Relaxed structures: In6Sn

Films of In6Sn were cut with (10-10) or (11-20) faces. Each has the bulk's composition, and bare surfaces. Indices refer to the conventional cell of the ordered crystal (R-3). On the cubic axes of the simpler crystal in which In and Sn aren't told apart, (10-10) is of the type {541} and (11-20) is of the type {321}. The in-plane lattice was held at the bulk's, and all atoms relaxed.

The (10-10) surface of In6Sn (R-3), 8.1 Å film, relaxed in PBEsol:
14
Lattice="3.1855 0 0 0 14.0467 0 0 0 20.4994" pbc="T T F"
In 0.785 1.874 6.901
In 0.8 12.811 7.4
In 2.393 9.897 7.536
Sn 0.788 6.924 8.043
In 2.384 4.123 8.749
In 2.383 0.936 9.524
In 2.387 11.921 10.157
In 0.799 9.149 10.343
In 0.802 6.087 10.976
In 0.801 2.901 11.75
Sn 2.397 0.099 12.457
In 0.793 11.173 12.963
In 2.385 8.259 13.099
In 2.4 5.15 13.598

The (11-20) surface of In6Sn (R-3), 14.0 Å film, relaxed in PBEsol:
14
Lattice="3.1855 0 0 -1.0618 8.1099 0 0 0 26.0327" pbc="T T F"
In -0.219 3.42 6.678
In 1.592 6.341 7.327
In 1.045 0.976 8.256
Sn 1.436 4.012 9.514
In 1.19 7.057 10.426
In 0.626 1.642 11.494
In 2.451 4.678 12.456
In 0.734 7.487 13.577
In 0.436 2.413 14.539
In 1.995 5.108 15.607
Sn 2.812 0.043 16.519
In 0.017 3.079 17.777
In 1.594 5.824 18.706
In 1.281 0.635 19.355
